Ti3ReS8 (P-6m2)

This crystal was built from Mo3ReS8 (P-6m2; itself made from MoS2 by substitution) by replacing Mo by Ti.

Method
GPAW relaxed the cell in PBE+D3(BJ), with GPAW's PBE PAW data sets, plane waves to 550 eV, Gaussian smearing of 0.1 eV, D3(BJ) dispersion. That geometry also served for r2SCAN+rVV10 (VASP).

Computing times, on virtual CPUs of a shared server
Method | k-points | One run
PBE+D3(BJ) (GPAW) | 11×11×1 | 3.4 min on 6 CPUs
r2SCAN+rVV10 (VASP) | 11×11×1 | not given
One run is the wall time to compute the 12-atom cell from scratch, at fixed geometry with those k-points, plus any analysis of its bands, orbitals and charges, which differs between methods.

A machine-learned potential finds that this structure, once disturbed, distorts and gains at least 9 meV per atom. The density of states is a broadened average over interpolated bands, and can be 20% or more from the value at the Fermi level itself. The orbitals' densities at the program's own Fermi level add up to more than the PBE+D3(BJ) density of states. Two such values in three are over 10% too low, and some by half. The formation energy's elemental references include the S8 molecule. The spins were started parallel, and another order may lie lower.

Properties
Formation energy (eV/atom): PBE+D3(BJ) gives −1.070
Spin moment per atom (μB): PBE+D3(BJ) gives 0.01, r2SCAN+rVV10 gives 0.03
Volume per atom (Å³): PBE+D3(BJ) gives 17.93
Density of states within 0.4 eV of E_F (states/eV per atom): PBE+D3(BJ) gives 0.41, r2SCAN+rVV10 gives 0.35

It has no band gap in PBE+D3(BJ), and the states at the Fermi level are mainly Re d and Ti d.

Structure
data_Ti3ReS8
_symmetry_space_group_name_H-M 'P-6m2'
_symmetry_Int_Tables_number 187
_cell_length_a 3.277
_cell_length_b 3.277
_cell_length_c 23.135
_cell_angle_alpha 90
_cell_angle_beta 90
_cell_angle_gamma 120
loop_
_atom_site_label
_atom_site_fract_x
_atom_site_fract_y
_atom_site_fract_z
S1 0 0 0.0638
S2 0.6667 0.3333 0.1818
S3 0.6667 0.3333 0.3123
S4 0 0 0.4347
Ti1 0 0 0.2481
Ti2 0.6667 0.3333 0.5
Re1 0.6667 0.3333 0